Relaxed structures: CdZn4Se5

In CdZn4Se5, every Zn atom was replaced by Be, Mg or Hg. Each began in the structure of CdZn4Se5, and the atoms and the lattice relaxed within its symmetry.

CdZn4Se5 (I-4m2), relaxed in PBE (SIESTA):
{"group": "I-4m2", "cell": {"a": 4.151, "c": 29.543}, "sites": [["Cd", "2b", 0, 0, 0.5], ["Se", "2c", 0, 0.5, 0.25], ["Se", "4f", 0, 0.5, 0.057], ["Se", "4f", 0, 0.5, 0.6534], ["Zn", "4e", 0, 0, 0.105], ["Zn", "4e", 0, 0, 0.2983]]}

CdBe4Se5 (I-4m2), relaxed in PBEsol (VASP):
{"group": "I-4m2", "cell": {"a": 3.721, "c": 27.243}, "sites": [["Be", "4e", 0, 0, 0.1113], ["Be", "4e", 0, 0, 0.2961], ["Cd", "2b", 0, 0, 0.5], ["Se", "2c", 0, 0.5, 0.25], ["Se", "4f", 0, 0.5, 0.0664], ["Se", "4f", 0, 0.5, 0.6577]]}

CdMg4Se5 (I-4m2), relaxed in PBEsol (VASP):
{"group": "I-4m2", "cell": {"a": 4.227, "c": 29.721}, "sites": [["Cd", "2b", 0, 0, 0.5], ["Mg", "4e", 0, 0, 0.1018], ["Mg", "4e", 0, 0, 0.2994], ["Se", "2c", 0, 0.5, 0.25], ["Se", "4f", 0, 0.5, 0.0528], ["Se", "4f", 0, 0.5, 0.6512]]}

CdHg4Se5 (I-4m2), relaxed in PBE (SIESTA):
{"group": "I-4m2", "cell": {"a": 4.464, "c": 31.409}, "sites": [["Cd", "2b", 0, 0, 0.5], ["Hg", "4e", 0, 0, 0.099], ["Hg", "4e", 0, 0, 0.3003], ["Se", "2c", 0, 0.5, 0.25], ["Se", "4f", 0, 0.5, 0.0489], ["Se", "4f", 0, 0.5, 0.6493]]}
